Monoclinic Fe3CoPd4 from first principles

The starting structure is a calculated one from the Alexandria database (agm006036491).

Method
PBEsol: plane-wave DFT (VASP), gave the structure
MACE-MPA-0: machine-learned potential, relaxed for itself
r2SCAN: meta-GGA DFT (VASP), at the PBEsol geometry
mBEEF: meta-GGA DFT (VASP), at the PBEsol geometry

Computing times, on virtual CPUs of a shared Intel Xeon server
Method | k-points | One run
PBEsol (VASP) | 11×11×6 | not given
r2SCAN (VASP) | 11×11×6 | not given
mBEEF (VASP) | 11×11×6 | not given
MACE-MPA-0 | n/a | under 1 s on 1 CPU
PBEsol+DMFT (w2dynamics) | 10×10×10 | 20 min on 16 CPUs
One run is the wall time to compute the 8-atom cell from scratch, at fixed geometry with those k-points, plus any analysis of its bands, orbitals and charges, which differs between methods. DMFT's k-points and times are for primitive cells, which can have fewer atoms, and one run covers its bands and all the iterations of its loop.

mBEEF is a meta-GGA that was fitted to molecules, solids and adsorption together. The density of states is a broadened average over interpolated bands, and can be 20% or more from the value at the Fermi level itself. Bulk Fe3CoPd4 was computed with parallel spins. At its relaxed geometry under PBEsol, the lower of two antiparallel starts ends about 60 meV per magnetic atom higher, and no other order was tried.

Structure
The crystal is monoclinic (C2/m). Its primitive cell in fractional coordinates:
a, b, c = 4.564, 4.564, 7.502 Å; α, β, γ = 114.28°, 114.28°, 48.49°
Fe 0 0 0
Fe 0.4987 0.4987 0.2542
Fe 0.5013 0.5013 0.7458
Co 0 0 0.5
Pd 0.2488 0.2488 0.3752
Pd 0.7512 0.7512 0.6248
Pd 0.2507 0.2507 0.8745
Pd 0.7493 0.7493 0.1255

Stability
At 0 K, MACE-MPA-0 finds no imaginary vibration in a supercell of 64 atoms.

Properties
Formation energy (eV/atom): PBEsol gives −0.014, MACE-MPA-0 gives −0.037
Spin moment per atom (μB): PBEsol gives 1.50, r2SCAN gives 1.59, mBEEF gives 1.60
Volume per atom (Å³): PBEsol gives 13.05, MACE-MPA-0 gives 13.93
Bulk modulus (GPa): MACE-MPA-0 gives 172
Density of states at E_F (states/eV per atom): PBEsol gives 0.73, r2SCAN gives 0.49, mBEEF gives 0.47

It has no band gap in PBEsol, and the states at the Fermi level are mainly Fe d, Co d and Pd d. r2SCAN-L in the program VASP has no result, as it failed a test of convergence. Dynamical mean-field theory (PBEsol+DMFT in w2dynamics; U = 7.3 eV and J = 0.88 eV on Co d; U = 6.6 eV and J = 0.82 eV on Fe d; U = 5.1 eV and J = 0.7 eV on Pd d) describes the paramagnet at 600 K. Such results depend on U and J. The paramagnet is a metal whose carriers scatter strongly off the large moments of Fe, so no mass enhancement is given. It has unscreened d moments of up to 2.7 μB.